Relaxed structures: InAlO3

A uniaxial stress strained InAlO3 along [1-100]. Positive strain is tensile. Indices refer to the conventional cell of the ordered crystal (R3c). The atoms and the rest of the lattice relaxed, so that the only stress is the imposed one.

InAlO3 (R3c), -1% uniaxial strain along [1-100], relaxed in PBEsol (GPAW):
{"group": "Cc", "cell": {"a": 8.836, "b": 5.172, "c": 5.358, "beta": 123.48}, "sites": [["Al", "4a", 0.3999, 0.25, 0.9482], ["In", "4a", 0.1187, 0.2487, 0.1076], ["O", "4a", 0.1547, 0.1436, 0.7307], ["O", "4a", 0.3602, 0.4383, 0.2318], ["O", "4a", 0.4664, 0.0441, 0.7317]]}

InAlO3 (R3c), +1% uniaxial strain along [1-100], relaxed in PBEsol (GPAW):
{"group": "Cc", "cell": {"a": 9.015, "b": 5.134, "c": 5.362, "beta": 123.95}, "sites": [["Al", "4a", 0.3986, 0.2499, 0.9473], ["In", "4a", 0.1202, 0.2513, 0.109], ["O", "4a", 0.1547, 0.1433, 0.7319], ["O", "4a", 0.3598, 0.438, 0.2308], ["O", "4a", 0.4667, 0.0451, 0.731]]}

InAlO3 (R3c), +2% uniaxial strain along [1-100], relaxed in PBEsol (GPAW):
{"group": "Cc", "cell": {"a": 9.104, "b": 5.115, "c": 5.365, "beta": 124.17}, "sites": [["Al", "4a", 0.3979, 0.2499, 0.9469], ["In", "4a", 0.1208, 0.2527, 0.1095], ["O", "4a", 0.1547, 0.1431, 0.7326], ["O", "4a", 0.3595, 0.4381, 0.2302], ["O", "4a", 0.467, 0.0454, 0.7308]]}

InAlO3 (R3c), +2% uniaxial strain along [1-100], other dimensions held, relaxed in PBEsol (GPAW):
{"group": "Cc", "cell": {"a": 9.104, "b": 5.153, "c": 5.393, "beta": 124.24}, "sites": [["Al", "4a", 0.3982, 0.2499, 0.9466], ["In", "4a", 0.1199, 0.2519, 0.1077], ["O", "4a", 0.1547, 0.1423, 0.733], ["O", "4a", 0.3596, 0.4377, 0.2311], ["O", "4a", 0.4676, 0.0453, 0.7316]]}
